Relaxed structures: W3Ta2MoAl2

In W3Ta2MoAl2, every Mo atom was replaced by Ti or Nb. Each began in the structure of W3Ta2MoAl2, and the atoms and the lattice relaxed within its symmetry.

W3Ta2MoAl2 (Pm), relaxed in optPBE-vdW (VASP):
{"group": "Pm", "cell": {"a": 5.039, "b": 5.085, "c": 5.084, "beta": 90.08}, "sites": [["Al", "1a", 0.5016, 0, 0.7512], ["Al", "1b", 0.9977, 0.5, 0.2485], ["Mo", "1b", 0.7503, 0.5, 0.7491], ["Ta", "1a", 0.9985, 0, 0.4992], ["Ta", "1b", 0.2503, 0.5, 0.7513], ["W", "1a", 0.0022, 0, 0.0004], ["W", "2c", 0.4997, 0.2497, 0.2488]]}

W3Ta2MoAl2 (Pm), relaxed in HSE12s (our DFT code):
{"group": "Pm", "cell": {"a": 4.985, "b": 5.039, "c": 5.027, "beta": 90.07}, "sites": [["Al", "1a", 0.4995, 0, 0.7496], ["Al", "1b", 0.9997, 0.5, 0.2498], ["Mo", "1b", 0.7507, 0.5, 0.7499], ["Ta", "1a", 0.9966, 0, 0.4996], ["Ta", "1b", 0.2499, 0.5, 0.7526], ["W", "1a", 0.0014, 0, 0.0003], ["W", "2c", 0.5011, 0.2497, 0.2478]]}

W3Ta2TiAl2 (Pm), relaxed in PBEsol (our DFT code):
{"group": "Pm", "cell": {"a": 4.963, "b": 5.057, "c": 5.048, "beta": 90.25}, "sites": [["Al", "1a", 0.5027, 0, 0.2478], ["Al", "1b", 0.9964, 0.5, 0.7517], ["Ta", "1a", 0.0035, 0, 0.5011], ["Ta", "1b", 0.253, 0.5, 0.2518], ["Ti", "1b", 0.7496, 0.5, 0.2456], ["W", "1a", 0.001, 0, 0.999], ["W", "2c", 0.4969, 0.2502, 0.7528]]}

W3Ta2TiAl2 (Pm), relaxed in optPBE-vdW (VASP):
{"group": "Pm", "cell": {"a": 5.024, "b": 5.118, "c": 5.107, "beta": 90.75}, "sites": [["Al", "1a", 0.5025, 0, 0.2476], ["Al", "1b", 0.9968, 0.5, 0.7516], ["Ta", "1a", 0.0104, 0, 0.5011], ["Ta", "1b", 0.2529, 0.5, 0.2519], ["Ti", "1b", 0.7496, 0.5, 0.2454], ["W", "1a", 0.9929, 0, 0.9987], ["W", "2c", 0.4975, 0.2507, 0.7532]]}

W3Ta2TiAl2 (Pm), relaxed in HSE06 (our DFT code):
{"group": "Pm", "cell": {"a": 4.982, "b": 5.096, "c": 5.049, "beta": 91.32}, "sites": [["Al", "1a", 0.5013, 0, 0.2473], ["Al", "1b", 0.9969, 0.5, 0.7522], ["Ta", "1a", 0.0135, 0, 0.5021], ["Ta", "1b", 0.2558, 0.5, 0.2551], ["Ti", "1b", 0.7477, 0.5, 0.2431], ["W", "1a", 0.989, 0, 0.9969], ["W", "2c", 0.4978, 0.2524, 0.7529]]}

W3Ta2TiAl2 (Pm), relaxed in HSE12s (our DFT code):
{"group": "Pm", "cell": {"a": 4.981, "b": 5.09, "c": 5.043, "beta": 91.26}, "sites": [["Al", "1a", 0.5011, 0, 0.2474], ["Al", "1b", 0.9971, 0.5, 0.7521], ["Ta", "1a", 0.0134, 0, 0.5021], ["Ta", "1b", 0.2554, 0.5, 0.254], ["Ti", "1b", 0.7479, 0.5, 0.2439], ["W", "1a", 0.989, 0, 0.9972], ["W", "2c", 0.498, 0.2524, 0.753]]}

W3Ta2NbAl2 (Pm), relaxed in PBEsol (our DFT code):
{"group": "Pm", "cell": {"a": 5.017, "b": 5.057, "c": 5.057, "beta": 90.06}, "sites": [["Al", "1a", 0.5012, 0, 0.7515], ["Al", "1b", 0.9986, 0.5, 0.249], ["Nb", "1b", 0.749, 0.5, 0.7502], ["Ta", "1a", 0.0004, 0, 0.4985], ["Ta", "1b", 0.251, 0.5, 0.7518], ["W", "1a", 0.0017, 0, 0.0002], ["W", "2c", 0.499, 0.2499, 0.2481]]}

W3Ta2NbAl2 (Pm), relaxed in optPBE-vdW (VASP):
{"group": "Pm", "cell": {"a": 5.078, "b": 5.116, "c": 5.116, "beta": 90.16}, "sites": [["Al", "1a", 0.5013, 0, 0.7518], ["Al", "1b", 0.9985, 0.5, 0.2491], ["Nb", "1b", 0.749, 0.5, 0.748], ["Ta", "1a", 0.0003, 0, 0.4987], ["Ta", "1b", 0.2507, 0.5, 0.7538], ["W", "1a", 0.0018, 0, 0.9996], ["W", "2c", 0.4992, 0.2503, 0.2482]]}

W3Ta2NbAl2 (Pm), relaxed in HSE06 (our DFT code):
{"group": "Pm", "cell": {"a": 5.021, "b": 5.097, "c": 5.069, "beta": 90.55}, "sites": [["Al", "1a", 0.5017, 0, 0.7511], ["Al", "1b", 0.9978, 0.5, 0.2488], ["Nb", "1b", 0.7479, 0.5, 0.7511], ["Ta", "1a", 0.992, 0, 0.4981], ["Ta", "1b", 0.2527, 0.5, 0.7503], ["W", "1a", 0.0113, 0, 0.0016], ["W", "2c", 0.4983, 0.2504, 0.2482]]}

W3Ta2NbAl2 (Pm), relaxed in HSE12s (our DFT code):
{"group": "Pm", "cell": {"a": 5.015, "b": 5.092, "c": 5.065, "beta": 90.51}, "sites": [["Al", "1a", 0.5018, 0, 0.7511], ["Al", "1b", 0.9977, 0.5, 0.2488], ["Nb", "1b", 0.7478, 0.5, 0.7514], ["Ta", "1a", 0.9926, 0, 0.4982], ["Ta", "1b", 0.2528, 0.5, 0.75], ["W", "1a", 0.0109, 0, 0.0015], ["W", "2c", 0.4981, 0.2503, 0.2482]]}
